Relaxed structures: Bi2O3

In Bi2O3, every Bi atom was replaced by P or Sb. Each began in the structure of Bi2O3, and the atoms and the lattice relaxed within its symmetry.

Bi2O3 (Fd-3m), relaxed in r2SCAN+D4 (VASP):
{"group": "Fd-3m", "origin": 2, "cell": {"a": 11.172}, "sites": [["Bi", "32e", 0.0025, 0.0025, 0.2475], ["O", "48f", 0.0765, 0.375, 0.375]]}

Bi2O3 (Fd-3m), relaxed in LDA (CP2K):
{"group": "Fd-3m", "origin": 2, "cell": {"a": 11.075}, "sites": [["Bi", "32e", 0.0018, 0.0018, 0.2482], ["O", "48f", 0.0809, 0.375, 0.375]]}

P2O3 (Fd-3m), relaxed in r2SCAN+D4 (VASP):
{"group": "Fd-3m", "origin": 2, "cell": {"a": 10.981}, "sites": [["O", "48f", 0.0369, 0.375, 0.375], ["P", "32e", 0.0297, 0.0297, 0.2203]]}

P2O3 (Fd-3m), relaxed in LDA (CP2K):
{"group": "Fd-3m", "origin": 2, "cell": {"a": 10.679}, "sites": [["O", "48f", 0.0425, 0.375, 0.375], ["P", "32e", 0.0262, 0.0262, 0.2238]]}

Sb2O3 (Fd-3m), relaxed in r2SCAN+D4 (VASP):
{"group": "Fd-3m", "origin": 2, "cell": {"a": 11.086}, "sites": [["O", "48f", 0.0626, 0.375, 0.875], ["Sb", "32e", 0.0088, 0.0088, 0.7412]]}

Sb2O3 (Fd-3m), relaxed in LDA (CP2K):
{"group": "Fd-3m", "origin": 2, "cell": {"a": 10.889}, "sites": [["O", "48f", 0.0706, 0.375, 0.375], ["Sb", "32e", 0.0056, 0.0056, 0.2444]]}
